Trigonal NaCaLaBr6 from first principles

NaCaLaBr6 was derived from NaCaLaI6 (P312; itself made from Sr2CaI6 by substitution) by replacing I by Br.

How was it computed?
Structure relaxed by PBE in the program VASP. Also run on that structure: r2SCAN+rVV10 (VASP). Relaxed separately: the machine-learned potential PET-MAD-S 1.6 and PBEsol (GPAW).

Computing times, on virtual CPUs of a shared server
Method | k-points | One run
PBE (VASP) | 4×4×4 | not given
PBEsol (GPAW) | 4×4×4 | 3.5 min on 2 CPUs
r2SCAN+rVV10 (VASP) | 4×4×4 | not given
HSE06@PBE (GPAW) | 2×2×2 | 90 s on 2 CPUs
PET-MAD-S 1.6 | n/a | under 1 s on 1 CPU
One run is the wall time to compute the 9-atom cell from scratch, at fixed geometry with those k-points, plus any analysis of its bands, orbitals and charges, which differs between methods.

The formation energy's elemental references include the Br2 molecule.

Where are the atoms?
data_NaCaLaBr6
_symmetry_space_group_name_H-M 'P312'
_symmetry_Int_Tables_number 149
_cell_length_a 7.406
_cell_length_b 7.406
_cell_length_c 6.584
_cell_angle_alpha 90
_cell_angle_beta 90
_cell_angle_gamma 120
loop_
_atom_site_label
_atom_site_fract_x
_atom_site_fract_y
_atom_site_fract_z
Na1 0.3333 0.6667 0.5
Ca1 0 0 0
Br1 0.3338 0.0044 0.2485
La1 0.6667 0.3333 0.5

Na has 6 Br at 3.00 Å; Ca has 6 Br at 2.95 Å; La has 6 Br at 2.96 Å.

What does the calculation predict?
Property | PBE | PET-MAD-S 1.6 | r2SCAN+rVV10 | PBEsol
Band gap (eV) | 3.65 | n/a | 4.20 | 3.83
Formation energy (eV/atom) | −1.996 | −2.272 | n/a | −2.030
Volume per atom (Å³) | 34.75 | 33.72 | n/a | 32.85
Bulk modulus (GPa) | 20 | 24 | n/a | n/a
Harmonic-mean hole mass (m_e) | 1.23 | n/a | 1.26 | 1.08
Shear modulus (GPa) | 9 | 11 | n/a | n/a
Highest TO phonon at Γ (cm⁻¹) | 165 | 180 | n/a | n/a

In PBE the valence edge is mainly Br p; the conduction edge is mainly La f.

What is known of its stability?
At 0 K, PBE finds no imaginary vibration at the zone centre.